Relaxed structures: Pd2Ni2GeSi

In Pd2Ni2GeSi, one Ni atom in 8 was replaced by Fe, Co or Au. All runs used one cell of 24 atoms, in which the atoms and the lattice relaxed.

Pd2Ni2GeSi (P4mm), relaxed in r2SCAN+rVV10:
{"group": "P4mm", "cell": {"a": 3.554, "c": 6.13}, "sites": [["Ge", "1a", 0, 0, 0.252], ["Ni", "2c", 0, 0.5, 0.0003], ["Pd", "1a", 0, 0, 0.6526], ["Pd", "1b", 0.5, 0.5, 0.3803], ["Si", "1b", 0.5, 0.5, 0.7668]]}

Pd2Ni2GeSi (P4mm), relaxed in HSE06:
{"group": "P4mm", "cell": {"a": 3.552, "c": 6.144}, "sites": [["Ge", "1a", 0, 0, 0.2511], ["Ni", "2c", 0, 0.5, 0], ["Pd", "1a", 0, 0, 0.6514], ["Pd", "1b", 0.5, 0.5, 0.3817], ["Si", "1b", 0.5, 0.5, 0.7681]]}

Fe substituting for Ni in Pd2Ni2GeSi (P4mm), 1 in 8, relaxed in r2SCAN:
{"group": "Imm2", "cell": {"a": 7.105, "b": 7.152, "c": 12.324}, "sites": [["Fe", "2a", 0, 0, 0.9992], ["Ge", "4d", 0, 0.2447, 0.876], ["Ge", "4d", 0, 0.2467, 0.3741], ["Ni", "2a", 0, 0, 0.5003], ["Ni", "2b", 0, 0.5, 0.4993], ["Ni", "2b", 0, 0.5, 0.9993], ["Ni", "8e", 0.2472, 0.2468, 0.5006], ["Pd", "4c", 0.2446, 0.5, 0.3092], ["Pd", "4c", 0.2464, 0.5, 0.8083], ["Pd", "4d", 0, 0.252, 0.6747], ["Pd", "4d", 0, 0.2552, 0.174], ["Si", "4c", 0.2448, 0, 0.1142], ["Si", "4c", 0.2485, 0, 0.6169]]}

Fe substituting for Ni in Pd2Ni2GeSi (P4mm), 1 in 8, relaxed in PBEsol:
{"group": "Imm2", "cell": {"a": 7.057, "b": 7.105, "c": 12.309}, "sites": [["Fe", "2b", 0, 0.5, 0.9989], ["Ge", "4d", 0, 0.2538, 0.3732], ["Ge", "4d", 0, 0.2553, 0.8751], ["Ni", "2a", 0, 0, 0.4988], ["Ni", "2a", 0, 0, 0.9991], ["Ni", "2b", 0, 0.5, 0.5002], ["Ni", "8e", 0.2472, 0.2532, 0.5004], ["Pd", "4c", 0.2443, 0, 0.3098], ["Pd", "4c", 0.2458, 0, 0.8089], ["Pd", "4d", 0, 0.2453, 0.174], ["Pd", "4d", 0, 0.2477, 0.6747], ["Si", "4c", 0.245, 0.5, 0.1151], ["Si", "4c", 0.2484, 0.5, 0.6178]]}

Fe substituting for Ni in Pd2Ni2GeSi (P4mm), 1 in 8, relaxed in r2SCAN+rVV10:
{"group": "Imm2", "cell": {"a": 7.077, "b": 7.123, "c": 12.296}, "sites": [["Fe", "2b", 0, 0.5, 0.9991], ["Ge", "4d", 0, 0.2534, 0.3739], ["Ge", "4d", 0, 0.2552, 0.8757], ["Ni", "2a", 0, 0, 0.4991], ["Ni", "2a", 0, 0, 0.9991], ["Ni", "2b", 0, 0.5, 0.5002], ["Ni", "8e", 0.2472, 0.2532, 0.5004], ["Pd", "4c", 0.2446, 0, 0.3095], ["Pd", "4c", 0.2464, 0, 0.8086], ["Pd", "4d", 0, 0.2448, 0.174], ["Pd", "4d", 0, 0.2479, 0.6747], ["Si", "4c", 0.2449, 0.5, 0.1145], ["Si", "4c", 0.2485, 0.5, 0.6171]]}

Fe substituting for Ni in Pd2Ni2GeSi (P4mm), 1 in 8, relaxed in HSE06:
{"group": "Imm2", "cell": {"a": 7.051, "b": 7.129, "c": 12.338}, "sites": [["Fe", "2b", 0, 0.5, 0.9996], ["Ge", "4d", 0, 0.2536, 0.3745], ["Ge", "4d", 0, 0.2573, 0.8767], ["Ni", "2a", 0, 0, 0.4994], ["Ni", "2a", 0, 0, 0.9986], ["Ni", "2b", 0, 0.5, 0.5], ["Ni", "8e", 0.2471, 0.2533, 0.5008], ["Pd", "4c", 0.2436, 0, 0.3085], ["Pd", "4c", 0.2464, 0, 0.8078], ["Pd", "4d", 0, 0.2445, 0.1745], ["Pd", "4d", 0, 0.2487, 0.6755], ["Si", "4c", 0.2432, 0.5, 0.1135], ["Si", "4c", 0.2484, 0.5, 0.6162]]}

Co substituting for Ni in Pd2Ni2GeSi (P4mm), 1 in 8, relaxed in r2SCAN:
{"group": "Imm2", "cell": {"a": 7.109, "b": 7.133, "c": 12.318}, "sites": [["Co", "2a", 0, 0, 0.9997], ["Ge", "4d", 0, 0.2454, 0.8755], ["Ge", "4d", 0, 0.2479, 0.374], ["Ni", "2a", 0, 0, 0.5002], ["Ni", "2b", 0, 0.5, 0.4999], ["Ni", "2b", 0, 0.5, 0.9992], ["Ni", "8e", 0.2484, 0.2481, 0.5003], ["Pd", "4c", 0.2464, 0.5, 0.3094], ["Pd", "4c", 0.2474, 0.5, 0.8086], ["Pd", "4d", 0, 0.2514, 0.6744], ["Pd", "4d", 0, 0.2534, 0.1739], ["Si", "4c", 0.2455, 0, 0.1148], ["Si", "4c", 0.2491, 0, 0.6168]]}

Co substituting for Ni in Pd2Ni2GeSi (P4mm), 1 in 8, relaxed in PBEsol:
{"group": "Imm2", "cell": {"a": 7.064, "b": 7.087, "c": 12.302}, "sites": [["Co", "2a", 0, 0, 0.9995], ["Ge", "4d", 0, 0.2454, 0.8747], ["Ge", "4d", 0, 0.2476, 0.3732], ["Ni", "2a", 0, 0, 0.5], ["Ni", "2b", 0, 0.5, 0.4995], ["Ni", "2b", 0, 0.5, 0.9991], ["Ni", "8e", 0.2484, 0.2481, 0.5001], ["Pd", "4c", 0.2463, 0.5, 0.3099], ["Pd", "4c", 0.247, 0.5, 0.8092], ["Pd", "4d", 0, 0.2517, 0.6744], ["Pd", "4d", 0, 0.2532, 0.1739], ["Si", "4c", 0.2456, 0, 0.1156], ["Si", "4c", 0.249, 0, 0.6176]]}

Co substituting for Ni in Pd2Ni2GeSi (P4mm), 1 in 8, relaxed in r2SCAN+rVV10:
{"group": "Imm2", "cell": {"a": 7.082, "b": 7.106, "c": 12.288}, "sites": [["Co", "2b", 0, 0.5, 0.9996], ["Ge", "4d", 0, 0.2521, 0.3738], ["Ge", "4d", 0, 0.2545, 0.8753], ["Ni", "2a", 0, 0, 0.4997], ["Ni", "2a", 0, 0, 0.9991], ["Ni", "2b", 0, 0.5, 0.5001], ["Ni", "8e", 0.2484, 0.2519, 0.5001], ["Pd", "4c", 0.2464, 0, 0.3096], ["Pd", "4c", 0.2474, 0, 0.8089], ["Pd", "4d", 0, 0.2466, 0.1739], ["Pd", "4d", 0, 0.2485, 0.6744], ["Si", "4c", 0.2456, 0.5, 0.115], ["Si", "4c", 0.2491, 0.5, 0.617]]}

Co substituting for Ni in Pd2Ni2GeSi (P4mm), 1 in 8, relaxed in HSE06:
{"group": "Imm2", "cell": {"a": 7.073, "b": 7.106, "c": 12.308}, "sites": [["Co", "2b", 0, 0.5, 0.9999], ["Ge", "4d", 0, 0.2523, 0.3744], ["Ge", "4d", 0, 0.2558, 0.8761], ["Ni", "2a", 0, 0, 0.5], ["Ni", "2a", 0, 0, 0.9989], ["Ni", "2b", 0, 0.5, 0.5001], ["Ni", "8e", 0.2484, 0.252, 0.5003], ["Pd", "4c", 0.2458, 0, 0.3089], ["Pd", "4c", 0.2472, 0, 0.8082], ["Pd", "4d", 0, 0.2466, 0.1745], ["Pd", "4d", 0, 0.249, 0.6751], ["Si", "4c", 0.2445, 0.5, 0.114], ["Si", "4c", 0.2491, 0.5, 0.6162]]}

Au substituting for Ni in Pd2Ni2GeSi (P4mm), 1 in 8, relaxed in r2SCAN:
{"group": "Imm2", "cell": {"a": 7.225, "b": 7.235, "c": 12.358}, "sites": [["Au", "2b", 0, 0.5, 0], ["Ge", "4d", 0, 0.2303, 0.8696], ["Ge", "4d", 0, 0.2486, 0.3743], ["Ni", "2a", 0, 0, 0.0024], ["Ni", "2a", 0, 0, 0.4971], ["Ni", "2b", 0, 0.5, 0.4999], ["Ni", "8e", 0.2464, 0.2539, 0.5003], ["Pd", "4c", 0.2409, 0.5, 0.3093], ["Pd", "4c", 0.249, 0.5, 0.8083], ["Pd", "4d", 0, 0.2417, 0.1759], ["Pd", "4d", 0, 0.2551, 0.673], ["Si", "4c", 0.2308, 0, 0.6202], ["Si", "4c", 0.2498, 0, 0.1166]]}

Au substituting for Ni in Pd2Ni2GeSi (P4mm), 1 in 8, relaxed in PBEsol:
{"group": "Imm2", "cell": {"a": 7.169, "b": 7.183, "c": 12.348}, "sites": [["Au", "2a", 0, 0, 0.9991], ["Ge", "4d", 0, 0.2525, 0.3734], ["Ge", "4d", 0, 0.2702, 0.8685], ["Ni", "2a", 0, 0, 0.4993], ["Ni", "2b", 0, 0.5, 0.0024], ["Ni", "2b", 0, 0.5, 0.4976], ["Ni", "8e", 0.2464, 0.2461, 0.5001], ["Pd", "4c", 0.2396, 0, 0.3101], ["Pd", "4c", 0.2484, 0, 0.8089], ["Pd", "4d", 0, 0.2439, 0.6729], ["Pd", "4d", 0, 0.2563, 0.1755], ["Si", "4c", 0.2318, 0.5, 0.6213], ["Si", "4c", 0.2499, 0.5, 0.1175]]}

Au substituting for Ni in Pd2Ni2GeSi (P4mm), 1 in 8, relaxed in r2SCAN+rVV10:
{"group": "Imm2", "cell": {"a": 7.192, "b": 7.204, "c": 12.335}, "sites": [["Au", "2a", 0, 0, 0.9996], ["Ge", "4d", 0, 0.2518, 0.3741], ["Ge", "4d", 0, 0.2698, 0.8693], ["Ni", "2a", 0, 0, 0.4996], ["Ni", "2b", 0, 0.5, 0.0023], ["Ni", "2b", 0, 0.5, 0.4972], ["Ni", "8e", 0.2464, 0.2461, 0.5002], ["Pd", "4c", 0.2406, 0, 0.3096], ["Pd", "4c", 0.2489, 0, 0.8085], ["Pd", "4d", 0, 0.2444, 0.673], ["Pd", "4d", 0, 0.2575, 0.1758], ["Si", "4c", 0.2312, 0.5, 0.6206], ["Si", "4c", 0.2499, 0.5, 0.1168]]}

Au substituting for Ni in Pd2Ni2GeSi (P4mm), 1 in 8, relaxed in HSE06:
{"group": "Imm2", "cell": {"a": 7.198, "b": 7.208, "c": 12.342}, "sites": [["Au", "2b", 0, 0.5, 0.9997], ["Ge", "4d", 0, 0.23, 0.8699], ["Ge", "4d", 0, 0.2487, 0.3744], ["Ni", "2a", 0, 0, 0.0027], ["Ni", "2a", 0, 0, 0.4968], ["Ni", "2b", 0, 0.5, 0.4999], ["Ni", "8e", 0.2464, 0.2539, 0.5003], ["Pd", "4c", 0.2419, 0.5, 0.3089], ["Pd", "4c", 0.2487, 0.5, 0.8079], ["Pd", "4d", 0, 0.2429, 0.1764], ["Pd", "4d", 0, 0.2539, 0.6738], ["Si", "4c", 0.2303, 0, 0.6199], ["Si", "4c", 0.25, 0.5, 0.6163]]}
